Relaxed structures: Pb5SnTe6

Films of Pb5SnTe6 with (010) faces were cut to different thicknesses. Each has the bulk's composition, and bare surfaces. Indices refer to the conventional cell of the ordered crystal (C2/m). On the cubic axes of the simpler crystal in which Sn and Pb aren't told apart, (010) is of the type {110}. The in-plane lattice was held at the bulk's, and all atoms relaxed.

The (010) surface of Pb5SnTe6 (C2/m), 6.8 Å film, relaxed in r2SCAN (VASP):
12
Lattice="7.9732 -0.0004 0 -2.6567 7.5176 0 0 0 17.5965" pbc="T T F"
Pb 0 0 6.627
Te 5.272 1.817 6.605
Pb 2.658 3.759 6.627
Te 0.044 5.7 6.605
Sn 3.987 0 8.798
Te 1.356 1.86 8.798
Pb -1.328 3.759 8.798
Te 3.961 5.657 8.798
Pb 0 0 10.97
Te 5.272 1.817 10.992
Pb 2.658 3.759 10.97
Te 0.044 5.7 10.992

The (010) surface of Pb5SnTe6 (C2/m), 6.8 Å film, relaxed in PBEsol (VASP):
12
Lattice="7.8629 -0.0004 0 -2.62 7.4118 0 0 0 17.5965" pbc="T T F"
Pb 0 0 6.645
Te 5.198 1.791 6.633
Pb 2.621 3.706 6.645
Te 0.045 5.621 6.633
Sn 3.931 0 8.798
Te 1.337 1.834 8.798
Pb -1.31 3.706 8.798
Te 3.906 5.577 8.798
Pb 0 0 10.951
Te 5.198 1.791 10.964
Pb 2.621 3.706 10.951
Te 0.045 5.621 10.964

The (010) surface of Pb5SnTe6 (C2/m), 13.6 Å film, relaxed in r2SCAN (VASP):
24
Lattice="7.9728 -0.0005 0 -2.6567 7.5181 0 0 0 24.4044" pbc="T T F"
Te 5.278 1.824 6.337
Te 0.038 5.693 6.337
Pb 0 0 6.627
Pb 2.658 3.759 6.623
Sn 3.986 0 8.318
Pb -1.328 3.759 8.363
Te 1.353 1.865 8.635
Te 3.963 5.652 8.635
Te 5.315 1.885 10.996
Te 0.001 5.633 10.996
Pb 0 0 11.324
Pb 2.658 3.759 11.326
Pb 3.986 0 13.078
Pb -1.328 3.759 13.08
Te 1.33 1.874 13.408
Te 3.986 5.644 13.408
Te 5.291 1.893 15.769
Te 0.025 5.624 15.769
Pb 0 0 16.041
Sn 2.658 3.759 16.086
Pb 3.986 0 17.781
Pb -1.328 3.759 17.778
Te 1.366 1.934 18.068
Te 3.95 5.583 18.068

The (010) surface of Pb5SnTe6 (C2/m), 13.6 Å film, relaxed in PBEsol (VASP):
24
Lattice="7.8629 -0.0004 0 -2.62 7.4118 0 0 0 24.4044" pbc="T T F"
Te 5.2 1.794 6.446
Te 0.043 5.617 6.446
Pb 0 0 6.774
Pb 2.621 3.706 6.781
Sn 3.931 0 8.464
Pb -1.31 3.706 8.463
Te 1.333 1.832 8.801
Te 3.91 5.579 8.801
Te 5.235 1.845 10.959
Te 0.007 5.567 10.959
Pb 2.621 3.706 11.333
Pb 0 0 11.351
Pb 3.931 0 13.071
Pb -1.31 3.706 13.053
Te 1.317 1.861 13.446
Te 3.925 5.551 13.446
Te 5.22 1.874 15.603
Te 0.023 5.538 15.603
Pb 0 0 15.941
Sn 2.621 3.706 15.941
Pb 3.931 0 17.624
Pb -1.31 3.706 17.631
Te 1.353 1.911 17.959
Te 3.89 5.5 17.959

The (010) surface of Pb5SnTe6 (C2/m), 20.4 Å film, relaxed in r2SCAN (VASP):
36
Lattice="7.9728 -0.0005 0 -2.6567 7.5181 0 0 0 31.2122" pbc="T T F"
Te 5.278 1.83 6.368
Te 0.038 5.688 6.368
Pb 0 0 6.571
Pb 2.658 3.759 6.582
Sn 3.986 0 8.381
Pb -1.328 3.759 8.445
Te 1.349 1.856 8.609
Te 3.967 5.661 8.609
Te 5.316 1.873 10.975
Te 0 5.645 10.975
Pb 0 0 11.146
Pb 2.658 3.759 11.119
Pb 3.986 0 13.24
Pb -1.328 3.759 13.194
Te 1.346 1.903 13.328
Te 3.97 5.615 13.328
Pb 0 0 15.606
Te 5.281 1.904 15.606
Sn 2.658 3.759 15.606
Te 0.035 5.614 15.606
Te 1.346 1.903 17.884
Te 3.97 5.615 17.884
Pb 3.986 0 17.973
Pb -1.328 3.759 18.019
Pb 0 0 20.066
Pb 2.658 3.759 20.093
Te 5.316 1.873 20.237
Te 0 5.645 20.237
Te 1.349 1.856 22.604
Te 3.967 5.661 22.604
Sn 3.986 0 22.831
Pb -1.328 3.759 22.767
Pb 0 0 24.641
Pb 2.658 3.759 24.63
Te 5.278 1.83 24.844
Te 0.038 5.688 24.844

The (010) surface of Pb5SnTe6 (C2/m), 20.4 Å film, relaxed in PBEsol (VASP):
36
Lattice="7.8629 -0.0004 0 -2.62 7.4118 0 0 0 31.2122" pbc="T T F"
Te 5.203 1.8 6.522
Te 0.04 5.611 6.522
Pb 0 0 6.733
Pb 2.621 3.706 6.749
Sn 3.931 0 8.565
Pb -1.31 3.706 8.581
Te 1.33 1.827 8.779
Te 3.912 5.585 8.779
Te 5.234 1.834 11.025
Te 0.009 5.578 11.025
Pb 0 0 11.214
Pb 2.621 3.706 11.179
Pb -1.31 3.706 13.233
Pb 3.931 0 13.286
Te 1.329 1.879 13.381
Te 3.914 5.532 13.381
Pb 0 0 15.606
Te 5.216 1.888 15.606
Sn 2.621 3.706 15.606
Te 0.027 5.523 15.606
Te 1.329 1.879 17.831
Te 3.914 5.532 17.831
Pb 3.931 0 17.927
Pb -1.31 3.706 17.979
Pb 0 0 19.998
Pb 2.621 3.706 20.033
Te 5.234 1.834 20.187
Te 0.009 5.578 20.187
Te 1.33 1.827 22.433
Te 3.912 5.585 22.433
Sn 3.931 0 22.647
Pb -1.31 3.706 22.632
Pb 0 0 24.479
Pb 2.621 3.706 24.463
Te 5.203 1.8 24.69
Te 0.04 5.611 24.69
